Crystal record: Hg4CdS3Se2 (R3m)

Hg4CdS3Se2 was modelled from Pb4CdS3Se2 (R3m; itself made from PbS by substitution) by replacing Pb by Hg.

VASP relaxed the cell in r2SCAN, with PBE PAW potentials (S, Se, Cd, Hg), a 450 eV cutoff, Gaussian smearing of 0.1 eV. That geometry also served for the hybrid HSE06 (VASP). A copy was also relaxed with PBEsol (VASP) and the machine-learned potential PET-MAD-S 1.6.

Computing times, on virtual CPUs of a shared Intel Xeon server
Method | k-points | One run
r2SCAN (VASP) | 8×8×8 | 4.5 min on 16 CPUs
PBEsol (VASP) | 8×8×8 | 4.3 min on 2 CPUs
TASK (VASP) | 8×8×8 | 13 min on 4 CPUs
HSE06 (VASP) | 8×8×8 | 2.6 h on 16 CPUs
PET-MAD-S 1.6 | n/a | under 1 s on 1 CPU
One run is the wall time to compute the 10-atom cell from scratch, at fixed geometry with those k-points, plus any analysis of its bands, orbitals and charges, which differs between methods. HSE06 (VASP) takes its exact exchange from every second k-point along each axis.

A machine-learned potential finds that this structure, once disturbed, distorts and gains at least 92 meV per atom. The formation energy's elemental references include the S8 molecule. HSE06 tends to make a metal's bands too wide and its moments too large, so a GGA is often nearer to measurement. The density of states is a broadened average over interpolated bands, and can be 20% or more from the value at the Fermi level itself.

The crystal is trigonal, R3m (No. 160, hexagonal axes), with a = 3.960 Å, c = 48.738 Å. Its sites are S 3a (0, 0, 0.9003), 3a (0, 0, 0.0985), 3a (0, 0, 0.6996); Se 3a (0, 0, 0.3012), 3a (0, 0, 0.4995); Cd 3a (0, 0, 0.0026); Hg 3a (0, 0, 0.5993), 3a (0, 0, 0.2012), 3a (0, 0, 0.7978), 3a (0, 0, 0.4000).

Property | Method and value
Formation energy (eV/atom) | r2SCAN gives −0.173, PBEsol gives −0.147, PET-MAD-S 1.6 gives −0.207
Volume per atom (Å³) | r2SCAN gives 22.06, PBEsol gives 21.30, PET-MAD-S 1.6 gives 22.10
Density of states at E_F (states/eV per atom) | r2SCAN gives 0.37, HSE06 gives 0.29, PBEsol gives 0.36

It has no band gap in r2SCAN, and the states at the Fermi level are mainly Se p and S p. It has none in HSE06 either.

At 0 K, PET-MAD-S 1.6 finds it unstable, with imaginary vibration at the zone centre (down to 118i cm⁻¹).